Relaxed structures: EuCd2As2

In EuCd2As2, one Eu atom in 6 was replaced by Y or Ba. All runs used one cell of 30 atoms, in which the atoms and the lattice relaxed.

EuCd2As2 (P-3m1), spin-polarized, relaxed in PBEsol:
{"group": "P-3m1", "cell": {"a": 4.418, "c": 7.084}, "sites": [["As", "2d", "1/3", "2/3", 0.2388], ["Cd", "2d", "1/3", "2/3", 0.6365], ["Eu", "1a", 0, 0, 0]]}

Y substituting for Eu in EuCd2As2 (P-3m1), 1 in 6, spin-polarized, relaxed in PBEsol:
{"group": "P-31m", "cell": {"a": 7.661, "c": 14.027}, "sites": [["As", "6k", 0, 0.3268, 0.1167], ["As", "6k", 0, 0.3349, 0.621], ["Cd", "6k", 0, 0.331, 0.3184], ["Cd", "6k", 0, 0.3364, 0.82], ["Eu", "1b", 0, 0, 0.5], ["Eu", "2c", "1/3", "2/3", 0], ["Eu", "2d", "1/3", "2/3", 0.5], ["Y", "1a", 0, 0, 0]]}

Ba substituting for Eu in EuCd2As2 (P-3m1), 1 in 6, spin-polarized, relaxed in PBEsol:
{"group": "P-31m", "cell": {"a": 7.68, "c": 14.347}, "sites": [["As", "6k", 0, 0.3319, 0.6175], ["As", "6k", 0, 0.3411, 0.1255], ["Ba", "1a", 0, 0, 0], ["Cd", "6k", 0, 0.3299, 0.8139], ["Cd", "6k", 0, 0.3354, 0.3212], ["Eu", "1b", 0, 0, 0.5], ["Eu", "2c", "1/3", "2/3", 0], ["Eu", "2d", "1/3", "2/3", 0.5]]}
